Relaxed structures: ZnS

One point defect at a time was put into strained ZnS: S vacancy; Zn vacancy; H interstitial. The perfect cell has 32 atoms. Its lattice was held, and the atoms relaxed.

ZnS (I-4m2), under -1% of biaxial strain in the (001) plane, relaxed in PBEsol (GPAW):
{"group": "I-4m2", "cell": {"a": 3.751, "c": 5.415}, "sites": [["S", "2d", 0, 0.5, 0.75], ["Zn", "2a", 0, 0, 0]]}

A neutral S vacancy in ZnS (I-4m2), under -1% of biaxial strain in the (001) plane, 32-atom cell, relaxed in PBEsol (GPAW):
{"group": "I-42m", "cell": {"a": 10.61, "c": 10.83}, "sites": [["S", "2b", 0, 0, 0.5], ["S", "4c", 0, 0.5, 0], ["S", "8i", 0.2444, 0.2444, 0.999], ["S", "16j", 0.0011, 0.2448, 0.7549], ["Zn", "8i", 0.1058, 0.1058, 0.8933], ["Zn", "8i", 0.1276, 0.1276, 0.3748], ["Zn", "16j", 0.1254, 0.3728, 0.6274]]}

A neutral Zn vacancy in ZnS (I-4m2), under -1% of biaxial strain in the (001) plane, 32-atom cell, spin-polarized, relaxed in PBEsol (GPAW):
{"group": "I-42m", "cell": {"a": 10.61, "c": 10.83}, "sites": [["S", "8i", 0.1187, 0.1187, 0.1208], ["S", "8i", 0.1261, 0.1261, 0.6248], ["S", "16j", 0.1252, 0.3743, 0.8746], ["Zn", "2b", 0, 0, 0.5], ["Zn", "4c", 0, 0.5, 0], ["Zn", "8i", 0.2452, 0.2452, 0.003], ["Zn", "16j", 0.0033, 0.2463, 0.2472]]}

A neutral H interstitial in ZnS (I-4m2), under -1% of biaxial strain in the (001) plane, 32-atom cell, spin-polarized, relaxed in PBEsol (GPAW):
33
Lattice="7.5026 0 -5.4149 -7.5026 0 -5.4149 0 7.5026 5.4149" pbc="T T T"
S 0.039 1.818 -6.84
Zn 0.083 3.698 -5.519
Zn -3.765 0.015 -5.396
Zn 0.013 0.015 -5.396
Zn 3.754 3.742 -5.415
S -1.876 3.25 -4.42
S 5.627 0.049 -4.087
S 1.868 3.745 -4.072
S 1.869 7.49 -4.07
H -1.876 4.545 -3.472
Zn -1.876 1.739 -2.69
Zn -5.594 1.857 -2.746
Zn 1.843 1.857 -2.746
Zn 5.627 1.89 -2.713
Zn 1.874 5.625 -2.72
Zn 5.627 5.569 -2.701
Zn -1.876 5.89 -2.503
S 3.713 1.818 -1.425
S -3.746 1.869 -1.363
S -0.005 1.869 -1.363
S -7.501 5.616 -1.362
S 3.75 5.616 -1.362
S -3.806 5.643 -1.303
S 0.055 5.643 -1.303
Zn 3.668 3.698 -0.104
Zn -0.003 3.742 0
Zn -7.498 7.494 -0.006
Zn 3.747 7.494 -0.006
S -1.876 3.735 1.339
S 1.884 3.745 1.343
S -1.876 7.404 1.342
S 1.883 7.49 1.345
Zn 1.877 5.625 2.695
